Relaxed structures: TlInTe2

One point defect at a time was put into TlInTe2: In-on-Tl antisite; Te interstitial. The perfect cell has 32 atoms. Its lattice was held, and the atoms relaxed.

A neutral In-on-Tl antisite in TlInTe2 (I4/mcm), 32-atom cell, relaxed in r2SCAN (VASP):
{"group": "I422", "cell": {"a": 12.248, "c": 14.562}, "sites": [["In", "2a", 0, 0, 0], ["In", "8g", 0.2497, 0.2497, 0.5], ["In", "8j", 0.2497, 0.2503, 0.75], ["Te", "16k", 0.0725, 0.2495, 0.8754], ["Te", "16k", 0.0726, 0.2498, 0.3748], ["Tl", "2b", 0, 0, 0.5], ["Tl", "4c", 0, 0.5, 0], ["Tl", "4d", 0, 0.5, 0.25], ["Tl", "4e", 0, 0, 0.2477]]}

A neutral In-on-Tl antisite in TlInTe2 (I4/mcm), 32-atom cell, relaxed in PBEsol (GPAW):
{"group": "I422", "cell": {"a": 11.853, "c": 14.219}, "sites": [["In", "2a", 0, 0, 0], ["In", "8g", 0.2497, 0.2497, 0.5], ["In", "8j", 0.2495, 0.2505, 0.75], ["Te", "16k", 0.0646, 0.2493, 0.8756], ["Te", "16k", 0.065, 0.2497, 0.3747], ["Tl", "2b", 0, 0, 0.5], ["Tl", "4c", 0, 0.5, 0], ["Tl", "4d", 0, 0.5, 0.25], ["Tl", "4e", 0, 0, 0.248]]}

A neutral Te interstitial in TlInTe2 (I4/mcm), 32-atom cell, relaxed in r2SCAN (VASP):
33
Lattice="-8.6606 0 7.2809 -8.6606 0 -7.2809 0 -8.6606 -7.2809" pbc="T T T"
Te -7.723 -6.877 -10.951
In -13.016 -8.596 -9.152
In -8.726 -4.439 -9.172
Te -11.431 -7.077 -7.392
Te -10.319 -2.895 -7.37
Te -2.77 -7.077 -7.227
Te -7.153 -5.803 -7.235
Tl -8.858 -0.284 -5.771
Tl -8.63 -8.604 -5.464
In -4.355 -8.595 -5.466
In -8.692 -4.257 -5.486
Tl -4.522 -4.282 -5.495
Tl -13.003 -4.123 -5.542
Te -5.953 -7.102 -3.669
Te -13.631 -6.971 -3.669
Te -10.174 -5.826 -3.668
Te -1.992 -5.67 -3.668
Te -7.217 -2.64 -3.669
Te -11.483 -1.508 -3.669
Tl -8.633 -8.6 -1.867
In -8.693 -4.254 -1.853
Tl -4.522 -4.285 -1.833
Tl -13.005 -4.128 -1.786
In -4.044 -0.167 -1.735
Tl -8.857 -0.279 -1.563
Te -7.156 -5.802 -0.104
Te -10.321 -2.892 0.031
Te -14.521 -1.481 -0.017
Te -5.859 -1.481 -0.039
In -12.704 -0.168 1.678
In -8.729 -4.438 1.834
Te -7.22 -2.784 3.611
Te -11.32 -1.677 3.612

A neutral Te interstitial in TlInTe2 (I4/mcm), 32-atom cell, relaxed in PBEsol (GPAW):
33
Lattice="-8.3814 0 7.1097 -8.3814 0 -7.1097 0 -8.3814 -7.1097" pbc="T T T"
Te -7.489 -6.677 -10.693
In -8.443 -4.311 -8.959
In -12.602 -8.294 -8.943
Te -11.032 -6.748 -7.205
Te -10.063 -2.756 -7.213
Te -2.651 -6.748 -7.068
Te -6.853 -5.679 -7.059
Tl -8.597 -0.249 -5.686
In -8.384 -4.089 -5.358
Tl -4.4 -4.127 -5.357
Tl -12.588 -4.01 -5.393
Tl -8.379 -8.326 -5.33
In -4.22 -8.294 -5.33
Te -13.135 -6.754 -3.582
Te -5.847 -6.796 -3.582
Te -9.885 -5.671 -3.582
Te -2.015 -5.563 -3.581
Te -6.923 -2.437 -3.583
Te -11.026 -1.488 -3.582
Tl -8.379 -8.326 -1.831
In -8.385 -4.087 -1.807
Tl -4.401 -4.127 -1.806
Tl -12.589 -4.01 -1.77
In -3.877 -0.232 -1.66
Tl -8.594 -0.246 -1.476
Te -6.855 -5.678 -0.105
Te -10.064 -2.752 0.047
Te -14.124 -1.506 -0.047
Te -5.743 -1.506 -0.006
In -12.258 -0.233 1.606
In -8.446 -4.309 1.795
Te -6.924 -2.631 3.527
Te -10.863 -1.727 3.528
